Relaxed structures: Ga2AlAs2Sb

Films of Ga2AlAs2Sb with (100) faces were cut to different thicknesses. Each has the bulk's composition, and bare surfaces. Indices refer to the conventional cell of the ordered crystal (I-4m2). The in-plane lattice was held at the bulk's, and all atoms relaxed.

The (100) surface of Ga2AlAs2Sb (I-4m2), 4.2 Å film, relaxed in PBE (GPAW):
12
Lattice="4.1851 0 0 0 17.6258 0 0 0 15.0926" pbc="T T F"
As 0 1.222 6.033
Sb 0 12.852 6.194
As 0 7.258 6.515
Al 2.093 0.282 7.001
Ga 2.093 6.211 7.396
Ga 2.093 11.832 7.423
Ga 0 3.019 7.669
Ga 0 15.024 7.696
Al 0 9.095 8.092
As 2.093 16.071 8.578
Sb 2.093 4.039 8.899
As 2.093 10.035 9.06

The (100) surface of Ga2AlAs2Sb (I-4m2), 6.3 Å film, relaxed in PBE (GPAW):
18
Lattice="4.1851 0 0 0 17.6258 0 0 0 17.1851" pbc="T T F"
Sb 0 13.267 6.139
As 0 1.355 6.307
As 0 7.5 6.333
Al 2.093 0.17 6.934
Ga 2.093 6.257 6.902
Ga 2.093 11.886 6.908
Ga 0 2.476 8.593
Sb 2.093 4.161 8.593
Al 0 8.614 8.593
As 2.093 10.046 8.593
Ga 0 14.475 8.593
As 2.093 15.957 8.593
Al 2.093 0.17 10.251
Ga 2.093 6.257 10.283
Ga 2.093 11.886 10.277
As 0 1.355 10.879
As 0 7.5 10.852
Sb 0 13.267 11.046

The (100) surface of Ga2AlAs2Sb (I-4m2), 8.4 Å film, relaxed in PBE (GPAW):
24
Lattice="4.1851 0 0 0 17.6258 0 0 0 19.2777" pbc="T T F"
As 0 1.28 6.227
Sb 0 13.213 6.198
As 0 7.62 6.302
Ga 2.093 6.398 6.905
Al 2.093 0.196 7.024
Ga 2.093 11.924 7.129
Ga 0 2.638 8.334
Sb 2.093 4.269 8.487
Al 0 8.699 8.546
Ga 0 14.587 8.523
As 2.093 16.025 8.694
As 2.093 10.09 8.781
As 0 1.278 10.497
As 0 7.212 10.584
Al 2.093 17.512 10.731
Ga 2.093 5.774 10.755
Sb 0 13.082 10.79
Ga 2.093 11.451 10.943
Ga 0 3.111 12.148
Al 0 9.009 12.254
Ga 0 15.211 12.372
As 2.093 16.433 12.976
Sb 2.093 4.401 13.08
As 2.093 10.093 13.05
